Relaxed structures: V2S3Se

Biaxial strain was applied to V2S3Se in the (0001) plane. Positive strain is tensile. The atoms and the rest of the lattice relaxed, so that the only stress is the imposed one.

V2S3Se (P-6m2), spin-polarized, relaxed in PBE+D3(BJ) (GPAW):
{"group": "P-6m2", "cell": {"a": 3.18, "c": 23.425}, "sites": [["S", "2g", 0, 0, 0.0629], ["S", "2h", "1/3", "2/3", 0.1822], ["S", "2h", "1/3", "2/3", 0.3079], ["Se", "2g", 0, 0, 0.4304], ["V", "1c", "1/3", "2/3", 0], ["V", "1d", "1/3", "2/3", 0.5], ["V", "2g", 0, 0, 0.2449]]}

V2S3Se (P-6m2), -1.5% biaxial strain in the (0001) plane, spin-polarized, relaxed in PBE+D3(BJ) (GPAW):
{"group": "P-6m2", "cell": {"a": 3.132, "c": 23.657}, "sites": [["S", "2g", 0, 0, 0.0629], ["S", "2h", "1/3", "2/3", 0.1821], ["S", "2h", "1/3", "2/3", 0.3079], ["Se", "2g", 0, 0, 0.4303], ["V", "1c", "1/3", "2/3", 0], ["V", "1d", "1/3", "2/3", 0.5], ["V", "2g", 0, 0, 0.2449]]}

V2S3Se (P-6m2), +1.5% biaxial strain in the (0001) plane, spin-polarized, relaxed in PBE+D3(BJ) (GPAW):
{"group": "P-6m2", "cell": {"a": 3.228, "c": 23.261}, "sites": [["S", "2g", 0, 0, 0.0628], ["S", "2h", "1/3", "2/3", 0.1824], ["S", "2h", "1/3", "2/3", 0.3079], ["Se", "2g", 0, 0, 0.4306], ["V", "1c", "1/3", "2/3", 0], ["V", "1d", "1/3", "2/3", 0.5], ["V", "2g", 0, 0, 0.245]]}

V2S3Se (P-6m2), +3% biaxial strain in the (0001) plane, spin-polarized, relaxed in PBE+D3(BJ) (GPAW):
{"group": "P-6m2", "cell": {"a": 3.276, "c": 23.103}, "sites": [["S", "2g", 0, 0, 0.0627], ["S", "2h", "1/3", "2/3", 0.1825], ["S", "2h", "1/3", "2/3", 0.3077], ["Se", "2g", 0, 0, 0.4308], ["V", "1c", "1/3", "2/3", 0], ["V", "1d", "1/3", "2/3", 0.5], ["V", "2g", 0, 0, 0.245]]}

V2S3Se (P-6m2), +3% biaxial strain in the (0001) plane, other dimensions held, spin-polarized, relaxed in PBE+D3(BJ) (GPAW):
{"group": "P-6m2", "cell": {"a": 3.276, "c": 23.424}, "sites": [["S", "2g", 0, 0, 0.062], ["S", "2h", "1/3", "2/3", 0.1832], ["S", "2h", "1/3", "2/3", 0.3071], ["Se", "2g", 0, 0, 0.4316], ["V", "1c", "1/3", "2/3", 0], ["V", "1d", "1/3", "2/3", 0.5], ["V", "2g", 0, 0, 0.2451]]}
